V2Mn3Ga6 (Pmmn)

The starting structure is that of Hf3V2Ga6 (Pmmn), with Hf replaced by Mn.

VASP relaxed the atoms and the lattice in PBE, with PBE PAW potentials (V_pv, Mn_pv, Ga_d), a 520 eV cutoff, Gaussian smearing of 0.1 eV and 5×3×4 k-points along the computed cell's own vectors. The spins are collinear and spin–orbit coupling is left out, so no moment has an orbital part. An atom's moment is the part within a sphere round it, so the atoms' moments needn't add up to the cell's. In a test, such moments on V to Ni lay typically 0.2 to 0.4 μB from measured ordered moments. In a test, a search of spin orders like the one below ended with antiparallel spins for three in four known antiferromagnets, and with parallel ones for seven in eight ferromagnets.

Computing times, on virtual CPUs of a shared server
Method | k-points | Work | Runs | Total CPU time
PBE (VASP) | 5×3×4 | 1 cell of 22 atoms, relaxed | 5 | 8.6 h
A total includes any relaxation, mostly from another method's geometry, and further runs for band edges, spin states, other properties or references, whose cells and meshes can differ.

The PBE formation energy is against the pure elements, each relaxed by the same method, and has no fitted corrections. In a test on known compounds, such values lay typically 0.05 eV per atom from measured enthalpies, and over 0.18 in one case of ten. It doesn't show whether the crystal is stable against other compounds.

The crystal is orthorhombic (Pmmn). Its 22-atom cell in JSON:
{"lattice_angstrom": [[5.2154, 0.0, 0.0], [0.0, 8.4172, 0.0], [0.0, 0.0, 7.3882]], "species": ["V", "V", "V", "V", "Mn", "Mn", "Mn", "Mn", "Mn", "Mn", "Ga", "Ga", "Ga", "Ga", "Ga", "Ga", "Ga", "Ga", "Ga", "Ga", "Ga", "Ga"], "fractional": [[0.25, 0.25, 0.5], [0.25, 0.75, 0.5], [0.75, 0.25, 0.5], [0.75, 0.75, 0.5], [0.5, 0.757, 0.849], [0.5, 0.243, 0.849], [0.0, 0.743, 0.151], [0.0, 0.257, 0.151], [0.5, 0.5, 0.3234], [0.0, 0.0, 0.6766], [0.5, 0.2053, 0.2049], [0.5, 0.7947, 0.2049], [0.0, 0.2947, 0.7951], [0.0, 0.7053, 0.7951], [0.5, 0.5, 0.661], [0.0, 0.0, 0.339], [0.0, 0.5, 0.3941], [0.5, 0.0, 0.6059], [0.256, 0.5, 0.0174], [0.744, 0.5, 0.0174], [0.244, 0.0, 0.9826], [0.756, 0.0, 0.9826]]}

Spin moments in μB, in the same order of atoms:
PBE: −0.61 −0.61 −0.61 −0.61 2.93 2.93 2.93 2.93 2.69 2.69 −0.05 −0.05 −0.05 −0.05 −0.05 −0.05 −0.03 −0.03 −0.08 −0.08 −0.08 −0.08

Net spin moment of the 22-atom cell: PBE gives 13.83 μB
Formation energy: PBE gives −0.080 eV/atom
Volume: PBE gives 14.74 Å³ per atom

In PBE the state given has antiparallel spins that don't cancel, and no gap or one of under 0.1 eV. Its spins started with sizes of 2.5 μB on V and 4 μB on Mn. The crystal was first relaxed from a start with parallel spins, and two other patterns of signs were then tried at that geometry. The first state is the one given. The nearest other had antiparallel spins that don't cancel, with a net moment of 8.44 μB for this cell, and lay 33 meV per atom of Mn or V above it. An order that wasn't tried may lie lower. The relaxation kept the symmetry of the atoms and their starting spins. Any distortions of under 0.02 Å were then averaged out.